Relaxed structures: V3O7

One point defect at a time was put into V3O7: O vacancy (site 1 of 3); V vacancy (8-fold site). The perfect cell has 40 atoms. Its lattice was held, and the atoms relaxed.

A neutral O vacancy (site 1 of 3) in V3O7 (Pmmn), 40-atom cell, spin-polarized, relaxed in r2SCAN+D3(BJ):
{"group": "Amm2", "cell": {"a": 10.535, "b": 10.742, "c": 8.572}, "sites": [["O", "2a", 0, 0, 0.2445], ["O", "4c", 0.2755, 0, 0.7459], ["O", "4c", 0.2811, 0, 0.227], ["O", "4e", 0.5, 0.2442, 0.2395], ["O", "8f", 0.1311, 0.1155, 0.9945], ["O", "8f", 0.132, 0.1135, 0.5058], ["O", "8f", 0.2182, 0.2448, 0.2578], ["O", "8f", 0.3655, 0.1328, 0.5006], ["O", "8f", 0.3668, 0.137, 0.9896], ["V", "2a", 0, 0, 0.0437], ["V", "2a", 0, 0, 0.4455], ["V", "4c", 0.2719, 0, 0.5619], ["V", "4c", 0.2742, 0, 0.0437], ["V", "4e", 0.5, 0.2494, 0.5554], ["V", "8f", 0.2268, 0.2485, 0.4412]]}

A neutral O vacancy (site 1 of 3) in V3O7 (Pmmn), 40-atom cell, spin-polarized, relaxed in rVV10:
{"group": "Amm2", "cell": {"a": 10.541, "b": 10.848, "c": 8.762}, "sites": [["O", "2a", 0, 0, 0.2462], ["O", "4c", 0.2744, 0, 0.7484], ["O", "4c", 0.2848, 0, 0.2258], ["O", "4e", 0.5, 0.2427, 0.2354], ["O", "8f", 0.1287, 0.1164, 0.9968], ["O", "8f", 0.1303, 0.1137, 0.5058], ["O", "8f", 0.2173, 0.2447, 0.2578], ["O", "8f", 0.3685, 0.1321, 0.5015], ["O", "8f", 0.3704, 0.1372, 0.9869], ["V", "2a", 0, 0, 0.0464], ["V", "2a", 0, 0, 0.4452], ["V", "4c", 0.2709, 0, 0.5657], ["V", "4c", 0.2741, 0, 0.0443], ["V", "4e", 0.5, 0.2492, 0.5535], ["V", "8f", 0.2278, 0.2488, 0.4396]]}

A neutral V vacancy (8-fold site) in V3O7 (Pmmn), 40-atom cell, spin-polarized, relaxed in r2SCAN+D3(BJ) (doubtful: the result may have an error that comes from the set-up or the analysis):
39
Lattice="-5.3708 0 -4.2862 5.3708 0 -4.2862 0 -10.5347 0" pbc="T T T"
V 0 -10.384 -8.133
O 0 -6.319 -7.345
O 0 -0.037 -6.576
O -2.598 -5.326 -6.262
O 2.598 -5.326 -6.262
O 0 -3.088 -6.291
V -2.453 -5.456 -4.695
V 2.453 -5.456 -4.695
V 0 -2.974 -4.724
O -1.36 -9.486 -4.405
O 1.36 -9.486 -4.405
O -1.312 -6.736 -4.354
O 1.312 -6.736 -4.354
O -3.884 -3.864 -4.251
O 3.884 -3.864 -4.251
O -1.198 -1.521 -4.303
O 1.198 -1.521 -4.303
O -4.155 -1.403 -4.322
O 4.155 -1.403 -4.322
O -4.135 -9.105 -4.179
O 4.135 -9.105 -4.179
O -3.625 -6.742 -4.184
O 3.625 -6.742 -4.184
O -1.452 -3.927 -4.169
O 1.452 -3.927 -4.169
V 0 -10.502 -3.892
V -2.391 -8.154 -3.84
V 2.391 -8.154 -3.84
V -2.729 -2.404 -3.802
V 2.729 -2.404 -3.802
O 0 -10.446 -2.31
O -2.376 -8.248 -2.27
O 2.376 -8.248 -2.27
O -2.723 -2.293 -2.235
O 2.723 -2.293 -2.235
O 0 -3.02 -2.021
O 0 -7.005 -1.646
V 0 -2.945 -0.453
V 0 -7.502 -0.148

A neutral V vacancy (8-fold site) in V3O7 (Pmmn), 40-atom cell, spin-polarized, relaxed in rVV10 (doubtful: the result may have an error that comes from the set-up or the analysis):
39
Lattice="-5.4242 0 -4.381 5.4242 0 -4.381 0 -10.5415 0" pbc="T T T"
V 0 -10.388 -8.282
O 0 -6.302 -7.52
O 0 -0.051 -6.702
O -2.627 -5.321 -6.406
O 2.627 -5.321 -6.406
O 0 -3.143 -6.423
V -2.466 -5.462 -4.82
V 2.466 -5.462 -4.82
V 0 -3.002 -4.836
O -1.382 -9.502 -4.532
O 1.382 -9.502 -4.532
O -1.306 -6.755 -4.474
O 1.306 -6.755 -4.474
O -1.213 -1.524 -4.41
O 1.213 -1.524 -4.41
O -4.195 -1.39 -4.426
O 4.195 -1.39 -4.426
O -4.169 -9.11 -4.254
O 4.169 -9.11 -4.254
O -3.923 -3.877 -4.344
O 3.923 -3.877 -4.344
O -3.653 -6.73 -4.248
O 3.653 -6.73 -4.248
O -1.461 -3.944 -4.241
O 1.461 -3.944 -4.241
V 0 -10.511 -3.987
V -2.403 -8.17 -3.911
V 2.403 -8.17 -3.911
V -2.76 -2.391 -3.874
V 2.76 -2.391 -3.874
O 0 -10.439 -2.386
O -2.347 -8.275 -2.321
O 2.347 -8.275 -2.321
O -2.754 -2.254 -2.287
O 2.754 -2.254 -2.287
O 0 -3.047 -2.068
O 0 -6.954 -1.658
V 0 -2.962 -0.479
V 0 -7.483 -0.145
